SnGeSb4Se4Te4 (Cm)

SnGeSb4Se4Te4 was modelled from GeSb2Se2Te2 (R3m; itself made from GeSb2Te4 by substitution) by replacing 50% of the Ge by Sn in an ordered pattern.

The geometry is from rVV10 (our DFT code, 420 eV cutoff) under symmetry constraints. Single-point runs followed with the hybrid HSE06 (VASP) and r2SCAN (VASP).

Computing times, on virtual CPUs of a shared Intel Xeon (Granite Rapids) server
Method | k-points | One run
rVV10 (our DFT code) | 6×4×6 | 2.8 min on 6 CPUs
r2SCAN (VASP) | 6×4×6 | not given
HSE06 (VASP) | 3×2×3 | not given
One run is the wall time to compute the 14-atom cell from scratch, at fixed geometry with those k-points, plus any analysis of its bands, orbitals and charges, which differs between methods.

Spin-orbit coupling is left out of the properties listed below, though the crystal holds Te. The geometry comes from the rVV10 functional, which tends to make lattice constants too large, by up to about 3%.

data_SnGeSb4Se4Te4
_symmetry_space_group_name_H-M 'Cm'
_symmetry_Int_Tables_number 8
_cell_length_a 27.313
_cell_length_b 4.267
_cell_length_c 7.397
_cell_angle_alpha 90
_cell_angle_beta 95.11
_cell_angle_gamma 90
loop_
_atom_site_label
_atom_site_fract_x
_atom_site_fract_y
_atom_site_fract_z
Sn1 0.8579 0 0.2873
Ge1 0.3538 0 0.7829
Se1 0.201 0 0.0665
Se2 0.7 0 0.5649
Se3 0.4374 0 0.1437
Se4 0.9373 0 0.6499
Sb1 0.1442 0 0.7115
Sb2 0.6482 0 0.2157
Sb3 0.992 0 0.9959
Sb4 0.4956 0 0.5027
Te1 0.799 0 0.9237
Te2 0.2975 0 0.4431
Te3 0.568 0 0.8559
Te4 0.0681 0 0.3564

Sn has 3 Se at 3.29 to 3.30 and 3 Te at 2.99 to 3.01 Å; Ge has 3 Te at 2.83 to 2.86 Å; Sb has 3 Se at 2.83 to 2.97 and 3 Te at 3.13 to 3.29 Å.

Band gap (eV): HSE06 gives 0.07, r2SCAN gives 0.00
Formation energy (eV/atom): rVV10 gives −0.188
Volume per atom (Å³): rVV10 gives 30.67